Relaxed structures: BaSrZr2As4O16

Shear strain was applied to BaSrZr2As4O16 between [010] and [001]. The strain is the decrease of the right angle between them, in hundredths of a radian. Indices refer to the conventional cell of the ordered crystal (C2/m). Only the atoms relaxed in the strained cells.

BaSrZr2As4O16 (C2/m), unstable to distortion according to a learned potential, relaxed in r2SCAN (VASP):
{"group": "C2/m", "cell": {"a": 17.393, "b": 5.611, "c": 8.538, "beta": 116.44}, "sites": [["As", "4i", 0.1347, 0.5, 0.0073], ["As", "4i", 0.1412, 0, 0.5064], ["Ba", "2d", 0, 0.5, 0.5], ["O", "4i", 0.0361, 0.5, 0.8435], ["O", "4i", 0.0432, 0, 0.3391], ["O", "4i", 0.2182, 0.5, 0.9561], ["O", "4i", 0.2254, 0, 0.4586], ["O", "8j", 0.1468, 0.2477, 0.1288], ["O", "8j", 0.1536, 0.2454, 0.6345], ["Sr", "2a", 0, 0, 0], ["Zr", "4i", 0.2488, 0, 0.245]]}

BaSrZr2As4O16 (C2/m), unstable to distortion according to a learned potential, relaxed in PBEsol (VASP):
{"group": "C2/m", "cell": {"a": 17.369, "b": 5.615, "c": 8.558, "beta": 116.99}, "sites": [["As", "4i", 0.1341, 0.5, 0.0049], ["As", "4i", 0.1406, 0, 0.5037], ["Ba", "2d", 0, 0.5, 0.5], ["O", "4i", 0.0343, 0.5, 0.8384], ["O", "4i", 0.0413, 0, 0.3337], ["O", "4i", 0.2187, 0.5, 0.9549], ["O", "4i", 0.2262, 0, 0.4583], ["O", "8j", 0.1463, 0.2459, 0.1276], ["O", "8j", 0.1528, 0.247, 0.6331], ["Sr", "2a", 0, 0, 0], ["Zr", "4i", 0.2489, 0, 0.2453]]}

BaSrZr2As4O16 (C2/m), +1.2% shear strain between [010] and [001], relaxed in r2SCAN (VASP):
{"group": "P-1", "cell": {"a": 5.611, "b": 8.538, "c": 9.123, "alpha": 114.87, "beta": 107.6, "gamma": 90.69}, "sites": [["As", "2i", 0.1406, 0.5065, 0.2824], ["As", "2i", 0.3663, 0.9926, 0.7305], ["Ba", "1e", 0.5, 0.5, 0], ["O", "2i", 0.0435, 0.3392, 0.0864], ["O", "2i", 0.0912, 0.3662, 0.6929], ["O", "2i", 0.1014, 0.8699, 0.7065], ["O", "2i", 0.2257, 0.4587, 0.4508], ["O", "2i", 0.281, 0.0438, 0.5636], ["O", "2i", 0.3942, 0.1276, 0.2939], ["O", "2i", 0.3995, 0.6352, 0.3071], ["O", "2i", 0.4638, 0.1564, 0.9277], ["Sr", "1a", 0, 0, 0], ["Zr", "2i", 0.2481, 0.245, 0.4976]]}

BaSrZr2As4O16 (C2/m), +1.2% shear strain between [010] and [001], relaxed in PBEsol (VASP):
{"group": "P-1", "cell": {"a": 5.615, "b": 8.559, "c": 9.113, "alpha": 115.41, "beta": 107.63, "gamma": 90.69}, "sites": [["As", "2i", 0.1398, 0.5035, 0.2811], ["As", "2i", 0.3669, 0.9952, 0.7318], ["Ba", "1e", 0.5, 0.5, 0], ["O", "2i", 0.0415, 0.3336, 0.0824], ["O", "2i", 0.0937, 0.3678, 0.6944], ["O", "2i", 0.0999, 0.8713, 0.7075], ["O", "2i", 0.2265, 0.4582, 0.4524], ["O", "2i", 0.2807, 0.0453, 0.5628], ["O", "2i", 0.3921, 0.1264, 0.2929], ["O", "2i", 0.4002, 0.6337, 0.3056], ["O", "2i", 0.4657, 0.1616, 0.9316], ["Sr", "1a", 0, 0, 0], ["Zr", "2i", 0.2484, 0.2453, 0.4979]]}

BaSrZr2As4O16 (C2/m), +2.4% shear strain between [010] and [001], relaxed in r2SCAN (VASP):
{"group": "P-1", "cell": {"a": 5.611, "b": 8.539, "c": 9.108, "alpha": 114.68, "beta": 107.32, "gamma": 91.38}, "sites": [["As", "2i", 0.1399, 0.5065, 0.2824], ["As", "2i", 0.3673, 0.9926, 0.7305], ["Ba", "1e", 0.5, 0.5, 0], ["O", "2i", 0.0439, 0.3392, 0.0865], ["O", "2i", 0.0906, 0.3669, 0.6928], ["O", "2i", 0.1016, 0.8689, 0.7068], ["O", "2i", 0.226, 0.4587, 0.4509], ["O", "2i", 0.2802, 0.0437, 0.5635], ["O", "2i", 0.3941, 0.1266, 0.2941], ["O", "2i", 0.4001, 0.636, 0.307], ["O", "2i", 0.4639, 0.1564, 0.9276], ["Sr", "1a", 0, 0, 0], ["Zr", "2i", 0.2474, 0.245, 0.4976]]}

BaSrZr2As4O16 (C2/m), +2.4% shear strain between [010] and [001], relaxed in PBEsol (VASP):
{"group": "P-1", "cell": {"a": 5.615, "b": 8.56, "c": 9.098, "alpha": 115.22, "beta": 107.35, "gamma": 91.38}, "sites": [["As", "2i", 0.1392, 0.5035, 0.2811], ["As", "2i", 0.3681, 0.9951, 0.7318], ["Ba", "1e", 0.5, 0.5, 0], ["O", "2i", 0.0422, 0.3336, 0.0825], ["O", "2i", 0.0931, 0.3686, 0.6944], ["O", "2i", 0.1004, 0.8701, 0.7078], ["O", "2i", 0.2268, 0.4583, 0.4524], ["O", "2i", 0.2798, 0.0452, 0.5628], ["O", "2i", 0.3917, 0.1252, 0.2931], ["O", "2i", 0.4009, 0.6345, 0.3057], ["O", "2i", 0.4659, 0.1617, 0.9316], ["Sr", "1a", 0, 0, 0], ["Zr", "2i", 0.2475, 0.2452, 0.4979]]}

BaSrZr2As4O16 (C2/m), +3.6% shear strain between [010] and [001], relaxed in r2SCAN (VASP):
{"group": "P-1", "cell": {"a": 5.612, "b": 8.539, "c": 9.094, "alpha": 114.49, "beta": 107.04, "gamma": 92.06}, "sites": [["As", "2i", 0.1394, 0.5064, 0.2825], ["As", "2i", 0.3684, 0.9926, 0.7305], ["Ba", "1e", 0.5, 0.5, 0], ["O", "2i", 0.0444, 0.3392, 0.0865], ["O", "2i", 0.09, 0.3676, 0.6928], ["O", "2i", 0.102, 0.8677, 0.7071], ["O", "2i", 0.2264, 0.4588, 0.451], ["O", "2i", 0.2794, 0.0435, 0.5634], ["O", "2i", 0.3938, 0.1254, 0.2943], ["O", "2i", 0.4008, 0.6368, 0.307], ["O", "2i", 0.464, 0.1565, 0.9276], ["Sr", "1a", 0, 0, 0], ["Zr", "2i", 0.2467, 0.2449, 0.4976]]}

BaSrZr2As4O16 (C2/m), +3.6% shear strain between [010] and [001], relaxed in PBEsol (VASP):
{"group": "P-1", "cell": {"a": 5.616, "b": 8.561, "c": 9.084, "alpha": 115.03, "beta": 107.07, "gamma": 92.06}, "sites": [["As", "2i", 0.1387, 0.5035, 0.2812], ["As", "2i", 0.3693, 0.9952, 0.7317], ["Ba", "1e", 0.5, 0.5, 0], ["O", "2i", 0.0429, 0.3336, 0.0825], ["O", "2i", 0.0924, 0.3694, 0.6944], ["O", "2i", 0.1009, 0.8691, 0.7081], ["O", "2i", 0.2272, 0.4583, 0.4525], ["O", "2i", 0.2789, 0.0449, 0.5626], ["O", "2i", 0.3913, 0.1241, 0.2933], ["O", "2i", 0.4017, 0.6353, 0.3057], ["O", "2i", 0.4662, 0.1617, 0.9315], ["Sr", "1a", 0, 0, 0], ["Zr", "2i", 0.2467, 0.2451, 0.4979]]}
